Relaxed structures: YLuSi2O7

In YLuSi2O7, every Y atom was replaced by Sc or La. Each began in the structure of YLuSi2O7, and the atoms and the lattice relaxed within its symmetry.

LaLuSi2O7 (C2), held on the lattice of YLuSi2O7, relaxed in PBEsol (VASP):
{"group": "C2", "cell": {"a": 6.802, "b": 8.893, "c": 4.739, "beta": 101.87}, "sites": [["La", "2a", 0, 0.2876, 0], ["Lu", "2a", 0, 0.6883, 0], ["O", "2b", 0, 0.0466, 0.5], ["O", "4c", 0.1233, 0.4954, 0.274], ["O", "4c", 0.2122, 0.8468, 0.2381], ["O", "4c", 0.234, 0.6448, 0.7678], ["Si", "4c", 0.219, 0.0017, 0.4219]]}
